Relaxed structures: HfTa2NbC4

Biaxial strain was applied to HfTa2NbC4 in the (110) plane. Positive strain is tensile. Indices refer to the conventional cell of the ordered crystal (I4/mmm). On the tetragonal axes of the simpler crystal in which Nb and Hf aren't told apart, (110) is of the type {100}. The atoms and the rest of the lattice relaxed, so that the only stress is the imposed one.

HfTa2NbC4 (I4/mmm), +0.75% biaxial strain in the (110) plane, relaxed in PBEsol (Quantum ESPRESSO):
{"group": "Fmmm", "cell": {"a": 6.309, "b": 6.382, "c": 9.022}, "sites": [["C", "8e", 0.25, 0.25, 0], ["C", "8i", 0, 0, 0.2498], ["Hf", "4a", 0, 0, 0], ["Nb", "4b", 0, 0, 0.5], ["Ta", "8f", 0.25, 0.25, 0.25]]}

HfTa2NbC4 (I4/mmm), +1.5% biaxial strain in the (110) plane, relaxed in PBEsol (Quantum ESPRESSO):
{"group": "Fmmm", "cell": {"a": 6.283, "b": 6.43, "c": 9.089}, "sites": [["C", "8e", 0.25, 0.25, 0], ["C", "8i", 0, 0, 0.2497], ["Hf", "4a", 0, 0, 0], ["Nb", "4b", 0, 0, 0.5], ["Ta", "8f", 0.25, 0.25, 0.25]]}

HfTa2NbC4 (I4/mmm), +2.25% biaxial strain in the (110) plane, relaxed in PBEsol (Quantum ESPRESSO):
{"group": "Fmmm", "cell": {"a": 6.259, "b": 6.477, "c": 9.156}, "sites": [["C", "8e", 0.25, 0.25, 0], ["C", "8i", 0, 0, 0.2496], ["Hf", "4a", 0, 0, 0], ["Nb", "4b", 0, 0, 0.5], ["Ta", "8f", 0.25, 0.25, 0.25]]}

HfTa2NbC4 (I4/mmm), +2.25% biaxial strain in the (110) plane, other dimensions held, relaxed in PBEsol (Quantum ESPRESSO):
{"group": "Fmmm", "cell": {"a": 6.335, "b": 6.477, "c": 9.156}, "sites": [["C", "8e", 0.25, 0.25, 0], ["C", "8i", 0, 0, 0.2496], ["Hf", "4a", 0, 0, 0], ["Nb", "4b", 0, 0, 0.5], ["Ta", "8f", 0.25, 0.25, 0.25]]}
